Tetragonal Ti3Ta2Al11 from first principles

The starting structure is that of Ti5Al11 (P4mm), with 2/5 of the Ti replaced by Ta in one ordered arrangement.

Method
The geometry is from PBEsol (VASP, 450 eV cutoff) under symmetry constraints. Values from the machine-learned potential PET-OMAD-S follow a separate relaxation.

Computing times, on virtual CPUs of a shared server
Method | k-points | One run
PBEsol (VASP) | 8×8×2 | not given
r2SCAN (GPAW) | 8×8×2 | 4.7 min on 8 CPUs
PET-OMAD-S | n/a | under 1 s on 1 CPU
One run is the wall time to compute the 16-atom cell from scratch, at fixed geometry with those k-points, plus any analysis of its bands, orbitals and charges, which differs between methods.

The density of states is a broadened average over interpolated bands, and can be 20% or more from the value at the Fermi level itself.

Structure
{"space_group": "P4mm (No. 99)", "abc_angstrom": [3.888, 3.888, 16.537], "angles": [90, 90, 90], "sites": [["Al", "2c", 0, 0.5, 0.0025], ["Al", "2c", 0, 0.5, 0.4988], ["Al", "2c", 0, 0.5, 0.2514], ["Al", "2c", 0, 0.5, 0.747], ["Al", "1a", 0, 0, 0.622], ["Al", "1a", 0, 0, 0.3746], ["Al", "1b", 0.5, 0.5, 0.8756], ["Ti", "1b", 0.5, 0.5, 0.3785], ["Ti", "1b", 0.5, 0.5, 0.6182], ["Ti", "1b", 0.5, 0.5, 0.1308], ["Ta", "1a", 0, 0, 0.8763], ["Ta", "1a", 0, 0, 0.1245]]}

Properties
Property | Method and value
Formation energy (eV/atom) | PBEsol gives −0.360, PET-OMAD-S gives −0.348
Volume per atom (Å³) | PBEsol gives 15.63, PET-OMAD-S gives 15.60
Bulk modulus (GPa) | PET-OMAD-S gives 113
Density of states within 0.4 eV of E_F (states/eV per atom) | PBEsol gives 0.40

It has no band gap in PBEsol, and the states at the Fermi level are mainly Ti d and Ta d. The force field EAM disagrees on the volume per atom, giving 16.94 Å³.

Stability
At 0 K, PET-OMAD-S finds no imaginary vibration in a supercell of 64 atoms.